Relaxed structures: In2SeS

Biaxial strain was applied to In2SeS in the (0001) plane. Positive strain is tensile. Indices refer to the conventional cell of the ordered crystal (R3m). The atoms and the rest of the lattice relaxed, so that the only stress is the imposed one.

In2SeS (R3m), -0.75% biaxial strain in the (0001) plane, relaxed in PBE+D3(BJ) (VASP):
{"group": "R3m", "cell": {"a": 3.93, "c": 24.679}, "sites": [["In", "3a", 0, 0, 0.0023], ["In", "3a", 0, 0, 0.8891], ["S", "3a", 0, 0, 0.3826], ["Se", "3a", 0, 0, 0.1682]]}

In2SeS (R3m), +0.75% biaxial strain in the (0001) plane, relaxed in PBE+D3(BJ) (VASP):
{"group": "R3m", "cell": {"a": 3.989, "c": 24.381}, "sites": [["In", "3a", 0, 0, 0.0031], ["In", "3a", 0, 0, 0.8884], ["S", "3a", 0, 0, 0.3825], ["Se", "3a", 0, 0, 0.1682]]}

In2SeS (R3m), +1.5% biaxial strain in the (0001) plane, relaxed in PBE+D3(BJ) (VASP):
{"group": "R3m", "cell": {"a": 4.019, "c": 24.219}, "sites": [["In", "3a", 0, 0, 0.112], ["In", "3a", 0, 0, 0.9964], ["S", "3a", 0, 0, 0.6175], ["Se", "3a", 0, 0, 0.8318]]}

In2SeS (R3m), +1.5% biaxial strain in the (0001) plane, other dimensions held, relaxed in PBE+D3(BJ) (VASP):
{"group": "R3m", "cell": {"a": 4.019, "c": 24.585}, "sites": [["In", "3a", 0, 0, 0.1113], ["In", "3a", 0, 0, 0.9972], ["S", "3a", 0, 0, 0.6187], ["Se", "3a", 0, 0, 0.8306]]}
